Relaxed structures: AlB2N3

Hydrostatic pressure was applied to AlB2N3. The atoms and the lattice relaxed at each pressure.

AlB2N3 (P-4m2), relaxed in HSE06 (VASP):
{"group": "P-4m2", "cell": {"a": 2.699, "c": 11.842}, "sites": [["Al", "2g", 0, 0.5, 0.8984], ["B", "2g", 0, 0.5, 0.2779], ["B", "2g", 0, 0.5, 0.5738], ["N", "1a", 0, 0, 0], ["N", "1c", 0.5, 0.5, 0.5], ["N", "2e", 0, 0, 0.3524], ["N", "2f", 0.5, 0.5, 0.2046]]}

AlB2N3 (P-4m2), relaxed in PBEsol (VASP):
{"group": "P-4m2", "cell": {"a": 2.706, "c": 11.885}, "sites": [["Al", "2g", 0, 0.5, 0.8981], ["B", "2g", 0, 0.5, 0.2783], ["B", "2g", 0, 0.5, 0.5737], ["N", "1a", 0, 0, 0], ["N", "1c", 0.5, 0.5, 0.5], ["N", "2e", 0, 0, 0.3527], ["N", "2f", 0.5, 0.5, 0.2053]]}

AlB2N3 (P-4m2), relaxed in MS1 (VASP):
{"group": "P-4m2", "cell": {"a": 2.71, "c": 11.889}, "sites": [["Al", "2g", 0, 0.5, 0.8988], ["B", "2g", 0, 0.5, 0.2774], ["B", "2g", 0, 0.5, 0.574], ["N", "1a", 0, 0, 0], ["N", "1c", 0.5, 0.5, 0.5], ["N", "2e", 0, 0, 0.352], ["N", "2f", 0.5, 0.5, 0.2039]]}

AlB2N3 (P-4m2), at 1.5 GPa, relaxed in HSE06 (VASP):
{"group": "P-4m2", "cell": {"a": 2.695, "c": 11.825}, "sites": [["Al", "2g", 0, 0.5, 0.8983], ["B", "2g", 0, 0.5, 0.278], ["B", "2g", 0, 0.5, 0.5738], ["N", "1a", 0, 0, 0], ["N", "1c", 0.5, 0.5, 0.5], ["N", "2e", 0, 0, 0.3524], ["N", "2f", 0.5, 0.5, 0.2047]]}

AlB2N3 (P-4m2), at 1.5 GPa, relaxed in PBEsol (VASP):
{"group": "P-4m2", "cell": {"a": 2.701, "c": 11.868}, "sites": [["Al", "2g", 0, 0.5, 0.8981], ["B", "2g", 0, 0.5, 0.2783], ["B", "2g", 0, 0.5, 0.5737], ["N", "1a", 0, 0, 0], ["N", "1c", 0.5, 0.5, 0.5], ["N", "2e", 0, 0, 0.3527], ["N", "2f", 0.5, 0.5, 0.2054]]}

AlB2N3 (P-4m2), at 1.5 GPa, relaxed in r2SCAN (VASP):
{"group": "P-4m2", "cell": {"a": 2.706, "c": 11.85}, "sites": [["Al", "2g", 0, 0.5, 0.8988], ["B", "2g", 0, 0.5, 0.2773], ["B", "2g", 0, 0.5, 0.574], ["N", "1a", 0, 0, 0], ["N", "1c", 0.5, 0.5, 0.5], ["N", "2e", 0, 0, 0.352], ["N", "2f", 0.5, 0.5, 0.2037]]}

AlB2N3 (P-4m2), at 1.5 GPa, relaxed in MS1 (VASP):
{"group": "P-4m2", "cell": {"a": 2.705, "c": 11.872}, "sites": [["Al", "2g", 0, 0.5, 0.8987], ["B", "2g", 0, 0.5, 0.2775], ["B", "2g", 0, 0.5, 0.574], ["N", "1a", 0, 0, 0], ["N", "1c", 0.5, 0.5, 0.5], ["N", "2e", 0, 0, 0.3521], ["N", "2f", 0.5, 0.5, 0.204]]}

AlB2N3 (P-4m2), at 3 GPa, relaxed in HSE06 (VASP):
{"group": "P-4m2", "cell": {"a": 2.69, "c": 11.809}, "sites": [["Al", "2g", 0, 0.5, 0.8983], ["B", "2g", 0, 0.5, 0.278], ["B", "2g", 0, 0.5, 0.5738], ["N", "1a", 0, 0, 0], ["N", "1c", 0.5, 0.5, 0.5], ["N", "2e", 0, 0, 0.3524], ["N", "2f", 0.5, 0.5, 0.2047]]}

AlB2N3 (P-4m2), at 3 GPa, relaxed in PBEsol (VASP):
{"group": "P-4m2", "cell": {"a": 2.696, "c": 11.851}, "sites": [["Al", "2g", 0, 0.5, 0.8981], ["B", "2g", 0, 0.5, 0.2783], ["B", "2g", 0, 0.5, 0.5737], ["N", "1a", 0, 0, 0], ["N", "1c", 0.5, 0.5, 0.5], ["N", "2e", 0, 0, 0.3527], ["N", "2f", 0.5, 0.5, 0.2054]]}

AlB2N3 (P-4m2), at 3 GPa, relaxed in r2SCAN (VASP):
{"group": "P-4m2", "cell": {"a": 2.701, "c": 11.833}, "sites": [["Al", "2g", 0, 0.5, 0.8988], ["B", "2g", 0, 0.5, 0.2773], ["B", "2g", 0, 0.5, 0.574], ["N", "1a", 0, 0, 0], ["N", "1c", 0.5, 0.5, 0.5], ["N", "2e", 0, 0, 0.352], ["N", "2f", 0.5, 0.5, 0.2037]]}

AlB2N3 (P-4m2), at 3 GPa, relaxed in MS1 (VASP):
{"group": "P-4m2", "cell": {"a": 2.701, "c": 11.855}, "sites": [["Al", "2g", 0, 0.5, 0.8987], ["B", "2g", 0, 0.5, 0.2775], ["B", "2g", 0, 0.5, 0.574], ["N", "1a", 0, 0, 0], ["N", "1c", 0.5, 0.5, 0.5], ["N", "2e", 0, 0, 0.3521], ["N", "2f", 0.5, 0.5, 0.204]]}

AlB2N3 (P-4m2), at 4.5 GPa, relaxed in HSE06 (VASP):
{"group": "P-4m2", "cell": {"a": 2.686, "c": 11.793}, "sites": [["Al", "2g", 0, 0.5, 0.8983], ["B", "2g", 0, 0.5, 0.278], ["B", "2g", 0, 0.5, 0.5738], ["N", "1a", 0, 0, 0], ["N", "1c", 0.5, 0.5, 0.5], ["N", "2e", 0, 0, 0.3524], ["N", "2f", 0.5, 0.5, 0.2048]]}

AlB2N3 (P-4m2), at 4.5 GPa, relaxed in PBEsol (VASP):
{"group": "P-4m2", "cell": {"a": 2.692, "c": 11.834}, "sites": [["Al", "2g", 0, 0.5, 0.8981], ["B", "2g", 0, 0.5, 0.2784], ["B", "2g", 0, 0.5, 0.5737], ["N", "1a", 0, 0, 0], ["N", "1c", 0.5, 0.5, 0.5], ["N", "2e", 0, 0, 0.3528], ["N", "2f", 0.5, 0.5, 0.2055]]}

AlB2N3 (P-4m2), at 4.5 GPa, relaxed in r2SCAN (VASP):
{"group": "P-4m2", "cell": {"a": 2.697, "c": 11.817}, "sites": [["Al", "2g", 0, 0.5, 0.8988], ["B", "2g", 0, 0.5, 0.2773], ["B", "2g", 0, 0.5, 0.574], ["N", "1a", 0, 0, 0], ["N", "1c", 0.5, 0.5, 0.5], ["N", "2e", 0, 0, 0.352], ["N", "2f", 0.5, 0.5, 0.2038]]}

AlB2N3 (P-4m2), at 4.5 GPa, relaxed in MS1 (VASP):
{"group": "P-4m2", "cell": {"a": 2.697, "c": 11.839}, "sites": [["Al", "2g", 0, 0.5, 0.8987], ["B", "2g", 0, 0.5, 0.2775], ["B", "2g", 0, 0.5, 0.574], ["N", "1a", 0, 0, 0], ["N", "1c", 0.5, 0.5, 0.5], ["N", "2e", 0, 0, 0.3521], ["N", "2f", 0.5, 0.5, 0.2041]]}
